Relaxed structures: HfSnS2Te2

A uniaxial stress strained a sheet of HfSnS2Te2 in its plane, at right angles to a shortest lattice vector. Positive strain is tensile. The atoms and the rest of the lattice relaxed, so that the only stress is the imposed one.

A sheet of HfSnS2Te2, relaxed in PBEsol (VASP):
6
Lattice="6.7946 0 0 0 3.7336 0 0 0 16.2753" pbc="T T F"
Te 5.317 1.867 6.487
Te 2.461 0 6.578
Sn 0.059 0 8.189
Hf 3.398 1.867 8.673
S 1.164 1.867 9.698
S 4.586 0 9.774

A sheet of HfSnS2Te2, -3% uniaxial strain in its plane, at right angles to a shortest lattice vector, relaxed in PBEsol (VASP):
6
Lattice="6.5913 0 0 0 3.7677 0 0 0 16.2753" pbc="T T F"
Te 5.201 1.884 6.448
Te 2.384 0 6.569
Sn 0.033 0 8.213
Hf 3.308 1.884 8.653
S 1.116 1.884 9.721
S 4.436 0 9.794

A sheet of HfSnS2Te2, -1.5% uniaxial strain in its plane, at right angles to a shortest lattice vector, relaxed in PBEsol (VASP):
6
Lattice="6.6932 0 0 0 3.7509 0 0 0 16.2753" pbc="T T F"
Te 5.26 1.875 6.468
Te 2.423 0 6.574
Sn 0.044 0 8.201
Hf 3.353 1.875 8.663
S 1.14 1.875 9.71
S 4.514 0 9.783

A sheet of HfSnS2Te2, +1.5% uniaxial strain in its plane, at right angles to a shortest lattice vector, relaxed in PBEsol (VASP):
6
Lattice="6.8971 0 0 0 3.7148 0 0 0 16.2753" pbc="T T F"
Te 5.375 1.857 6.506
Te 2.502 0 6.578
Sn 0.08 0 8.177
Hf 3.444 1.857 8.682
S 1.189 1.857 9.689
S 4.653 0 9.766

A sheet of HfSnS2Te2, +3% uniaxial strain in its plane, at right angles to a shortest lattice vector, relaxed in PBEsol (VASP):
6
Lattice="6.999 0 0 0 3.6951 0 0 0 16.2753" pbc="T T F"
Te 5.433 1.848 6.526
Te 2.543 0 6.577
Sn 0.104 0 8.164
Hf 3.491 1.848 8.691
S 1.214 1.848 9.679
S 4.712 0 9.762

A sheet of HfSnS2Te2, +3% uniaxial strain in its plane, at right angles to a shortest lattice vector, other dimensions held, relaxed in PBEsol (VASP):
6
Lattice="6.999 0 0 0 3.7337 0 0 0 16.2753" pbc="T T F"
Te 5.442 1.867 6.535
Te 2.552 0 6.586
Sn 0.102 0 8.157
Hf 3.492 1.867 8.696
S 1.209 1.867 9.667
S 4.701 0 9.759
